Relaxed structures: SbNbTe4

A uniaxial stress strained SbNbTe4 along [1-100]. Positive strain is tensile. Indices refer to the conventional cell of the ordered crystal (P-6m2). The atoms and the rest of the lattice relaxed, so that the only stress is the imposed one.

SbNbTe4 (P-6m2), relaxed in PBE+D3(BJ) (VASP):
{"group": "P-6m2", "cell": {"a": 3.678, "c": 14.149}, "sites": [["Nb", "1a", 0, 0, 0], ["Sb", "1d", "1/3", "2/3", 0.5], ["Te", "2g", 0, 0, 0.3472], ["Te", "2h", "1/3", "2/3", 0.1288]]}

SbNbTe4 (P-6m2), -1.2% uniaxial strain along [1-100], relaxed in PBE+D3(BJ) (VASP):
{"group": "Amm2", "cell": {"a": 14.197, "b": 3.688, "c": 6.292}, "sites": [["Nb", "2a", 0, 0, 0.0007], ["Sb", "2b", 0.5, 0, 0.3357], ["Te", "4c", 0.1289, 0, 0.3352], ["Te", "4c", 0.3466, 0, 0.9966]]}

SbNbTe4 (P-6m2), +1.2% uniaxial strain along [1-100], relaxed in PBE+D3(BJ) (VASP):
{"group": "Amm2", "cell": {"a": 14.125, "b": 3.652, "c": 6.445}, "sites": [["Nb", "2a", 0, 0, 0.0025], ["Sb", "2b", 0.5, 0, 0.667], ["Te", "4c", 0.1287, 0, 0.6707], ["Te", "4c", 0.3473, 0, 0.9946]]}

SbNbTe4 (P-6m2), +2.4% uniaxial strain along [1-100], relaxed in PBE+D3(BJ) (VASP):
{"group": "Amm2", "cell": {"a": 14.094, "b": 3.631, "c": 6.521}, "sites": [["Nb", "2a", 0, 0, 0.0084], ["Sb", "2b", 0.5, 0, 0.6631], ["Te", "4c", 0.1287, 0, 0.678], ["Te", "4c", 0.3475, 0, 0.9862]]}

SbNbTe4 (P-6m2), +2.4% uniaxial strain along [1-100], other dimensions held, relaxed in PBE+D3(BJ) (VASP):
{"group": "Amm2", "cell": {"a": 14.148, "b": 3.677, "c": 6.521}, "sites": [["Nb", "2a", 0, 0, 0.002], ["Sb", "2b", 0.5, 0, 0.6675], ["Te", "4c", 0.1277, 0, 0.6705], ["Te", "4c", 0.3492, 0, 0.9947]]}
